Relaxed structures: Ga2Al3PSb4

In Ga2Al3PSb4, every Sb atom was replaced by As or Bi. Each began in the structure of Ga2Al3PSb4, and the atoms and the lattice relaxed within its symmetry.

Ga2Al3PSb4 (R3m), relaxed in LDA (VASP):
{"group": "R3m", "cell": {"a": 4.218, "c": 51.711}, "sites": [["Al", "3a", 0, 0, 0.1983], ["Al", "3a", 0, 0, 0.4042], ["Al", "3a", 0, 0, 0.7954], ["Ga", "3a", 0, 0, 0.0019], ["Ga", "3a", 0, 0, 0.6005], ["P", "3a", 0, 0, 0.4499], ["Sb", "3a", 0, 0, 0.0525], ["Sb", "3a", 0, 0, 0.2496], ["Sb", "3a", 0, 0, 0.6511], ["Sb", "3a", 0, 0, 0.8467]]}

Ga2Al3PSb4 (R3m), relaxed in r2SCAN+D3(BJ)+SOC (our DFT code):
{"group": "R3m", "cell": {"a": 4.235, "c": 51.939}, "sites": [["Al", "3a", 0, 0, 0.1982], ["Al", "3a", 0, 0, 0.4043], ["Al", "3a", 0, 0, 0.7955], ["Ga", "3a", 0, 0, 0.002], ["Ga", "3a", 0, 0, 0.6004], ["P", "3a", 0, 0, 0.4499], ["Sb", "3a", 0, 0, 0.0527], ["Sb", "3a", 0, 0, 0.2493], ["Sb", "3a", 0, 0, 0.6511], ["Sb", "3a", 0, 0, 0.8467]]}

Ga2Al3PSb4 (R3m), relaxed in B3LYP (our DFT code):
{"group": "R3m", "cell": {"a": 4.31, "c": 52.847}, "sites": [["Al", "3a", 0, 0, 0.2042], ["Al", "3a", 0, 0, 0.5957], ["Al", "3a", 0, 0, 0.802], ["Ga", "3a", 0, 0, 0.3998], ["Ga", "3a", 0, 0, 0.9979], ["P", "3a", 0, 0, 0.5503], ["Sb", "3a", 0, 0, 0.1532], ["Sb", "3a", 0, 0, 0.3489], ["Sb", "3a", 0, 0, 0.751], ["Sb", "3a", 0, 0, 0.9469]]}

Ga2Al3PAs4 (R3m), relaxed in B3LYP (our DFT code):
{"group": "R3m", "cell": {"a": 4.031, "c": 49.392}, "sites": [["Al", "3a", 0, 0, 0.2015], ["Al", "3a", 0, 0, 0.5984], ["Al", "3a", 0, 0, 0.8009], ["As", "3a", 0, 0, 0.1512], ["As", "3a", 0, 0, 0.3496], ["As", "3a", 0, 0, 0.7507], ["As", "3a", 0, 0, 0.9486], ["Ga", "3a", 0, 0, 0.4], ["Ga", "3a", 0, 0, 0.9991], ["P", "3a", 0, 0, 0.5499]]}

Ga2Al3PAs4 (R3m), relaxed in HSE06 (our DFT code):
{"group": "R3m", "cell": {"a": 3.989, "c": 48.84}, "sites": [["Al", "3a", 0, 0, 0.1992], ["Al", "3a", 0, 0, 0.4014], ["Al", "3a", 0, 0, 0.7985], ["As", "3a", 0, 0, 0.0511], ["As", "3a", 0, 0, 0.2496], ["As", "3a", 0, 0, 0.6504], ["As", "3a", 0, 0, 0.8489], ["Ga", "3a", 0, 0, 0.0007], ["Ga", "3a", 0, 0, 0.6001], ["P", "3a", 0, 0, 0.4501]]}

Ga2Al3PBi4 (R3m), relaxed in LDA (VASP):
{"group": "R3m", "cell": {"a": 4.333, "c": 53.255}, "sites": [["Al", "3a", 0, 0, 0.1975], ["Al", "3a", 0, 0, 0.4057], ["Al", "3a", 0, 0, 0.7942], ["Bi", "3a", 0, 0, 0.0535], ["Bi", "3a", 0, 0, 0.249], ["Bi", "3a", 0, 0, 0.6513], ["Bi", "3a", 0, 0, 0.8456], ["Ga", "3a", 0, 0, 0.0028], ["Ga", "3a", 0, 0, 0.6005], ["P", "3a", 0, 0, 0.4501]]}

Ga2Al3PBi4 (R3m), relaxed in r2SCAN+D3(BJ)+SOC (our DFT code):
{"group": "R3m", "cell": {"a": 4.346, "c": 53.465}, "sites": [["Al", "3a", 0, 0, 0.2056], ["Al", "3a", 0, 0, 0.5942], ["Al", "3a", 0, 0, 0.8027], ["Bi", "3a", 0, 0, 0.1544], ["Bi", "3a", 0, 0, 0.3488], ["Bi", "3a", 0, 0, 0.7515], ["Bi", "3a", 0, 0, 0.9462], ["Ga", "3a", 0, 0, 0.3997], ["Ga", "3a", 0, 0, 0.997], ["P", "3a", 0, 0, 0.5499]]}
